Computed properties of IrSiTe (P21/c)

The starting structure is a calculated one from the Alexandria database (agm001015293).

HSE06: hybrid DFT (VASP), gave the structure
r2SCAN: meta-GGA DFT (VASP), relaxed for itself
PET-OMat-S: machine-learned potential, relaxed for itself
TASK: meta-GGA DFT (VASP), at the HSE06 geometry

Computing times, on virtual CPUs of a shared AMD EPYC server
Method | k-points | One run
HSE06 (VASP) | 3×3×3 | 12 min on 16 CPUs
r2SCAN (VASP) | 4×4×4 | 3.8 min on 2 CPUs
TASK (VASP) | 4×4×4 | 5.7 min on 1 CPU
HSEsol (VASP) | 3×3×3 | 8.5 min on 16 CPUs
PET-OMat-S | n/a | under 1 s on 1 CPU
One run is the wall time to compute the 12-atom cell from scratch, at fixed geometry with those k-points, plus any analysis of its bands, orbitals and charges, which differs between methods. Semilocal runs correct the energies, forces and stresses of HSE06 (VASP) and HSEsol (VASP) for a coarse k-mesh, and a single run's time leaves them out.

Spin-orbit coupling is left out of the properties listed below, though the crystal holds Ir and Te. TASK is a meta-GGA for band gaps, whose exchange depends strongly on the kinetic energy density, with LDA correlation. The HSE06 k-mesh is coarse, which can put its gap about 0.05 eV off.

Property | Method and value
Band gap (eV) | HSE06 gives 1.63, r2SCAN gives 1.13, TASK gives 1.33
Formation energy (eV/atom) | HSE06 gives −0.676, r2SCAN gives −0.558, PET-OMat-S gives −0.501
Volume per atom (Å³) | HSE06 gives 19.07, r2SCAN gives 19.46, PET-OMat-S gives 19.75
Bulk modulus (GPa) | PET-OMat-S gives 131
Harmonic-mean electron mass (m_e) | r2SCAN gives 1.243, TASK gives 1.195
Harmonic-mean hole mass (m_e) | r2SCAN gives 0.36, TASK gives 0.34
Shear modulus (GPa) | PET-OMat-S gives 79

In HSE06 the gap is indirect.

At 0 K, PBEsol in the program VASP finds no imaginary vibration at the zone centre.

The crystal is monoclinic (P21/c). Its primitive cell in extended XYZ format, in Å:
12
Lattice="6.3104 0 -0.0121 0 6.2592 0 -2.5424 0 5.7992" pbc="T T T"
Si 0.067 4.055 1.921
Si 3.701 2.204 3.866
Si 4.972 0.925 0.966
Si -1.204 5.334 4.821
Te 0.512 0.744 3.709
Te 3.256 5.515 2.079
Te 1.984 3.874 4.978
Te 1.784 2.385 0.809
Ir -0.451 3.219 4.09
Ir 4.219 3.041 1.697
Ir 2.948 0.089 4.597
Ir 0.82 6.17 1.19